Relaxed structures: MgHgZn2Se4

In MgHgZn2Se4, one Se atom in 16 was replaced by I or Bi. All runs used one cell of 32 atoms, in which the atoms and the lattice relaxed.

I substituting for Se in MgHgZn2Se4 (I-42m), 1 in 16, relaxed in r2SCAN:
32
Lattice="-5.8805 -5.8805 0 -5.8327 5.8327 -0.0403 -0.0653 -5.8152 -12.0154" pbc="T T T"
Mg -5.92 -5.84 -11.993
I -4.37 -1.511 -10.519
Se -4.51 -7.251 -10.357
Se -7.368 -4.393 -10.431
Se -1.435 -4.445 -10.202
Zn -5.883 -8.777 -8.966
Zn -2.984 -5.878 -8.966
Zn -8.7 -5.72 -8.879
Zn -6.041 -3.061 -8.879
Se -7.384 -7.331 -7.608
Se -4.43 -4.377 -7.608
Se -10.232 -4.344 -7.585
Se -7.417 -1.529 -7.585
Mg -2.98 -2.9 -6.093
Mg -8.825 -2.936 -5.958
Hg -5.886 0.005 -5.992
Hg -5.923 -5.838 -5.907
Se -4.36 -1.52 -4.452
Se -7.431 1.551 -4.491
Se -10.247 -1.514 -4.368
Se -7.428 -4.333 -4.329
Zn -8.808 0.05 -3.066
Zn -5.931 2.928 -3.066
Zn -5.884 -2.852 -3.029
Zn -3.028 0.003 -3.029
Se -7.246 -1.274 -1.713
Se -4.607 1.365 -1.713
Se -4.491 -4.392 -1.643
Se -1.489 -1.39 -1.643
Hg -8.177 -3.584 -0.652
Mg -6.031 -5.73 -0.074
Hg -2.99 -2.891 -0.038

I substituting for Se in MgHgZn2Se4 (I-42m), 1 in 16, relaxed in PBEsol:
32
Lattice="-5.8496 -5.8496 0 -5.8136 5.8136 -0.0205 -0.039 -5.8106 -11.9786" pbc="T T T"
Mg -5.857 -5.842 -11.945
Se -7.308 -4.391 -10.389
I -4.368 -1.482 -10.413
Se -4.45 -7.249 -10.333
Se -1.449 -4.401 -10.268
Zn -5.843 -8.743 -8.969
Zn -2.956 -5.856 -8.969
Zn -8.625 -5.684 -8.811
Zn -6.015 -3.074 -8.811
Se -7.32 -7.321 -7.586
Se -4.379 -4.379 -7.586
Se -10.203 -4.334 -7.569
Se -7.365 -1.496 -7.569
Mg -8.775 -2.924 -5.955
Mg -2.939 -2.911 -6.047
Hg -5.847 -0.002 -5.954
Hg -5.868 -5.831 -5.902
Se -4.331 -1.519 -4.419
Se -7.367 1.518 -4.418
Se -7.37 -4.329 -4.329
Se -10.185 -1.514 -4.342
Zn -5.833 -2.882 -3.034
Zn -8.765 0.023 -3.038
Zn -2.967 -0.017 -3.034
Zn -5.873 2.915 -3.038
Se -7.195 -1.322 -1.698
Se -4.527 1.345 -1.698
Se -4.444 -4.383 -1.644
Se -1.467 -1.405 -1.644
Hg -8.395 -3.305 -0.438
Mg -5.982 -5.717 -0.1
Hg -2.963 -2.887 -0.032

Bi substituting for Se in MgHgZn2Se4 (I-42m), 1 in 16, spin-polarized, relaxed in r2SCAN:
32
Lattice="-5.8497 -5.8497 0 -5.7746 5.7746 0.0005 -0.0369 -5.8128 -12.1351" pbc="T T T"
Hg -8.74 -2.959 -12.097
Se -4.454 -7.245 -10.488
Se -7.234 -4.466 -10.485
Se -1.406 -4.443 -10.516
Bi -4.553 -1.297 -10.398
Zn -5.85 -8.766 -9.117
Zn -2.933 -5.85 -9.117
Zn -8.644 -5.776 -8.947
Zn -5.923 -3.056 -8.947
Se -7.288 -7.368 -7.662
Se -4.332 -4.412 -7.662
Se -10.137 -4.306 -7.637
Se -7.393 -1.562 -7.637
Mg -2.901 -2.948 -6.1
Hg -5.826 -0.023 -6.13
Hg -5.778 -5.922 -5.994
Mg -8.752 -2.947 -5.967
Se -4.324 -1.526 -4.527
Se -7.309 -4.39 -4.425
Se -7.289 1.44 -4.445
Se -10.114 -1.585 -4.309
Zn -5.797 -2.913 -3.119
Zn -2.937 -0.053 -3.119
Zn -8.649 -0.06 -3.021
Zn -5.789 2.8 -3.021
Se -4.371 -4.358 -1.715
Se -7.172 -1.482 -1.666
Se -1.492 -1.478 -1.715
Se -4.368 1.322 -1.666
Mg -5.991 -5.708 -0.318
Hg -8.846 -2.853 -0.021
Mg -5.798 -0.052 -0.03

Bi substituting for Se in MgHgZn2Se4 (I-42m), 1 in 16, spin-polarized, relaxed in PBEsol:
32
Lattice="-5.8134 -5.8134 0 -5.7299 5.7299 0.002 -0.0396 -5.7739 -12.0971" pbc="T T T"
Hg -8.684 -2.943 -12.05
Se -1.401 -4.413 -10.482
Se -4.425 -7.201 -10.448
Se -7.194 -4.433 -10.447
Bi -4.518 -1.295 -10.368
Zn -5.817 -8.712 -9.092
Zn -2.915 -5.81 -9.092
Zn -8.59 -5.739 -8.919
Zn -5.887 -3.036 -8.919
Se -7.235 -7.315 -7.643
Se -4.312 -4.392 -7.643
Se -10.078 -4.288 -7.614
Se -7.339 -1.549 -7.614
Mg -2.882 -2.931 -6.083
Hg -5.788 -0.025 -6.112
Hg -5.738 -5.889 -5.982
Mg -8.696 -2.931 -5.941
Se -4.304 -1.51 -4.511
Se -7.25 -4.377 -4.407
Se -7.23 1.416 -4.423
Se -10.055 -1.572 -4.282
Zn -5.757 -2.899 -3.112
Zn -2.915 -0.056 -3.112
Zn -8.587 -0.067 -3.006
Zn -5.747 2.774 -3.006
Se -4.328 -4.316 -1.711
Se -7.132 -1.491 -1.657
Se -1.498 -1.485 -1.711
Se -4.322 1.318 -1.657
Mg -5.95 -5.676 -0.333
Hg -8.766 -2.86 -0.016
Mg -5.761 -0.053 -0.031
